Orthorhombic HfZrNi2GaSb from first principles

This crystal was built from Zr2Ni2GaSb (I-42d) by replacing 50% of the Zr by Hf in an ordered pattern.

VASP relaxed the cell in HSE06, with PBE PAW potentials (Ni, Ga_d, Zr_sv, Sb_GW, Hf_pv), a 450 eV cutoff, Gaussian smearing of 0.02 eV, 25% exact exchange screened at 0.2 1/Å, and energies, forces and stresses corrected to twice the k-points along each axis by r2SCAN's change. That geometry also served for mBJ (VASP). A copy was also relaxed with r2SCAN (VASP) and the machine-learned potential SevenNet-l3i5.

Computing times, on virtual CPUs of a shared Intel Xeon server
Method | k-points | One run
HSE06 (VASP) | 2×2×2 | 6.4 min on 16 CPUs
r2SCAN (VASP) | 6×6×6 | 6.1 min on 16 CPUs
mBJ (VASP) | 6×6×6 | 15 min on 6 CPUs
MS1 (VASP) | 6×6×6 | 9.9 min on 8 CPUs
SevenNet-l3i5 | n/a | under 1 s on 1 CPU
One run is the wall time to compute the 12-atom cell from scratch, at fixed geometry with those k-points, plus any analysis of its bands, orbitals and charges, which differs between methods. Semilocal runs correct the energies, forces and stresses of HSE06 (VASP) for a coarse k-mesh, and a single run's time leaves them out.

The properties listed below are for a state with no moment on Ni. Spin-orbit coupling is left out of the properties listed below, though the crystal holds Sb. The HSE06 k-mesh is coarse, which can put its gap about 0.1 eV off.

{"space_group": "Fdd2 (No. 43)", "abc_angstrom": [8.433, 8.438, 11.915], "angles": [90, 90, 90], "sites": [["Ni", "16b", 0.2483, 0.0004, 0.3749], ["Ga", "8a", 0, 0, 0.0005], ["Hf", "8a", 0, 0, 0.2425], ["Zr", "8a", 0, 0, 0.7574], ["Sb", "8a", 0, 0, 0.4998]]}

Band gap (eV): HSE06 gives 0.66, r2SCAN gives 0.60, mBJ gives 0.47
Formation energy (eV/atom): HSE06 gives −0.813, r2SCAN gives −0.765, SevenNet-l3i5 gives −0.662
Volume per atom (Å³): HSE06 gives 17.66, r2SCAN gives 17.79, SevenNet-l3i5 gives 18.52
Bulk modulus (GPa): SevenNet-l3i5 gives 130
Harmonic-mean hole mass (m_e): r2SCAN gives 0.62

In HSE06 the gap is direct; the valence edge is mainly Hf d and Zr d.

At 0 K, SevenNet-l3i5 finds no imaginary vibration at the zone centre.